Ca3YFeO6 (R-3c)

The starting structure is that of Sr3YRhO6 (R-3c), with Rh replaced by Fe, and Sr replaced by Ca.

VASP relaxed the atoms and the lattice in PBE+U, with PBE PAW potentials (O, Ca_pv, Fe_pv, Y_sv), a 520 eV cutoff, Gaussian smearing of 0.05 eV, U = 5.3 eV on Fe d and 4×4×4 k-points along the computed cell's own vectors. r2SCAN was run once at that geometry, with no U, from the same starting spins. The spins are collinear and spin–orbit coupling is left out, so no moment has an orbital part. An atom's moment is the part within a sphere round it, so the atoms' moments needn't add up to the cell's. In a test, such moments on V to Ni lay typically 0.2 to 0.4 μB from measured ordered moments. In a test, a search of spin orders like the one below ended with antiparallel spins for three in four known antiferromagnets, and with parallel ones for seven in eight ferromagnets.

Computing times, on virtual CPUs of a shared server
Method | k-points | Work | Runs | Total CPU time
PBE+U (VASP) | 4×4×4 | 1 cell of 22 atoms, relaxed | 6 | 88 min
r2SCAN (VASP) | 4×4×4 | 1 cell of 22 atoms, fixed geometry | 1 | 36 min
A total includes any relaxation, mostly from another method's geometry, and further runs for band edges, spin states, other properties or references, whose cells and meshes can differ.

The PBE+U formation energy is against the pure elements, each relaxed by the same method but with no U on Fe. It includes the fitted corrections of Wang et al. (2021) that the Materials Project uses: −0.687 eV for each O and −2.256 eV for each Fe. In a test on known compounds, such values lay typically 0.05 eV per atom from measured enthalpies, and over 0.18 in one case of ten. It doesn't show whether the crystal is stable against other compounds.

The crystal is trigonal (R-3c). Its 22-atom cell in JSON:
{"lattice_angstrom": [[4.7145, 2.7219, 3.7336], [-4.7145, 2.7219, 3.7336], [0.0, -5.4438, 3.7336]], "species": ["O", "O", "O", "O", "O", "O", "O", "O", "O", "O", "O", "O", "Ca", "Ca", "Ca", "Ca", "Ca", "Ca", "Fe", "Fe", "Y", "Y"], "fractional": [[0.7952, 0.4503, 0.5855], [0.5855, 0.7952, 0.4503], [0.4503, 0.5855, 0.7952], [0.0497, 0.7048, 0.9145], [0.9145, 0.0497, 0.7048], [0.7048, 0.9145, 0.0497], [0.2048, 0.5497, 0.4145], [0.4145, 0.2048, 0.5497], [0.5497, 0.4145, 0.2048], [0.9503, 0.2952, 0.0855], [0.2952, 0.0855, 0.9503], [0.0855, 0.9503, 0.2952], [0.8867, 0.6133, 0.25], [0.6133, 0.25, 0.8867], [0.1133, 0.3867, 0.75], [0.75, 0.1133, 0.3867], [0.3867, 0.75, 0.1133], [0.25, 0.8867, 0.6133], [0.5, 0.5, 0.5], [0.0, 0.0, 0.0], [0.75, 0.75, 0.75], [0.25, 0.25, 0.25]]}

Spin moments in μB, in the same order of atoms:
PBE+U: 0.09 0.09 0.09 −0.09 −0.09 −0.09 0.09 0.09 0.09 −0.09 −0.09 −0.09 0.00 0.00 0.00 0.00 0.00 0.00 4.22 −4.22 0.00 0.00
r2SCAN: 0.12 0.12 0.12 −0.12 −0.12 −0.12 0.12 0.12 0.12 −0.12 −0.12 −0.12 0.00 0.00 0.00 0.00 0.00 0.00 4.04 −4.04 0.00 0.00

Property | Method and value
Net spin moment of the 22-atom cell | PBE+U gives 0.00 μB, r2SCAN gives 0.00 μB
Formation energy | PBE+U gives −3.044 eV/atom
Volume | PBE+U gives 13.07 Å³ per atom

In PBE+U the state given has antiparallel spins that cancel, and a gap at the computed k-points. Its spins started with sizes of 5 μB on Fe. The crystal was first relaxed from a start with parallel spins, and one other pattern of signs was then tried at that geometry. That lay 3 meV per atom of Fe below the first state, so it was relaxed in its turn and is the one given. The first had parallel spins, with a net moment of 10.00 μB for this cell. So small a difference leaves the true order open. The relaxation kept the symmetry of the atoms and their starting spins. Any distortions of under 0.02 Å were then averaged out.